Computed properties of Sr2Cu2HgO2Se2 (I4/mmm)

This crystal was modelled from Sr2Cu2ZnO2Se2 (I4/mmm) by replacing Zn by Hg.

r2SCAN: meta-GGA DFT (our DFT code), gave the structure
HSE06: hybrid DFT (our DFT code), relaxed for itself
PBEsol: plane-wave DFT (our DFT code), relaxed for itself
MACE-MPA-0: machine-learned potential, relaxed for itself

Computing times, on virtual CPUs of a shared AMD EPYC server
Method | k-points | One run
r2SCAN (our DFT code) | 8×8×8 | 93 s on 1 CPU
PBEsol (our DFT code) | 8×8×8 | 52 s on 1 CPU
rMS-RPBEl (VASP) | 8×8×8 | not given
r2SCAN+rVV10 (our DFT code) | 8×8×8 | 50 s on 1 CPU
HISS (our DFT code) | 8×8×8 | 82 s on 16 CPUs
HSE06 (our DFT code) | 8×8×8 | 45 s on 16 CPUs
HSE06 (VASP) | 8×8×8 | not given
MACE-MPA-0 | n/a | under 1 s on 1 CPU
One run is the wall time to compute the 9-atom cell from scratch, at fixed geometry with those k-points, plus any analysis of its bands, orbitals and charges, which differs between methods. HSE06 (VASP) takes its exact exchange from every second k-point along each axis.

A machine-learned potential finds that this structure, once disturbed, distorts and gains at least 56 meV per atom. HSE06 tends to make a metal's bands too wide and its moments too large, so a GGA is often nearer to measurement. The density of states is a broadened average over interpolated bands, and can be 20% or more from the value at the Fermi level itself.

The crystal is tetragonal (I4/mmm). Its primitive cell in extended XYZ format, in Å:
9
Lattice="0 -4.3303 0 -4.3303 0 0 2.1652 -2.1652 -9.0184" pbc="T T T"
O 0 -2.165 0
O -2.165 0 0
Cu -2.165 -4.33 -4.509
Cu 0 -2.165 -4.509
Hg 0 0 0
Se -2.165 -2.165 -5.838
Se 0 -4.33 -3.181
Sr -2.165 -2.165 -1.635
Sr 0 -4.33 -7.383

At 0 K, r2SCAN finds it unstable, with imaginary vibration at the zone centre (down to 31i cm⁻¹).

Property | Method and value
Formation energy (eV/atom) | r2SCAN gives −1.254, HSE06 gives −1.205, PBEsol gives −1.138
Volume per atom (Å³) | r2SCAN gives 18.79, HSE06 gives 18.92, PBEsol gives 18.22, MACE-MPA-0 gives 19.21
Bulk modulus (GPa) | HSE06 gives 69
Density of states at E_F (states/eV per atom) | r2SCAN gives 0.05, HSE06 gives 0.03, PBEsol gives 0.05
Shear modulus (GPa) | HSE06 gives 25
Debye temperature from elasticity (K) | HSE06 gives 241

It has no band gap in r2SCAN. It has none in HISS or HSE06 either.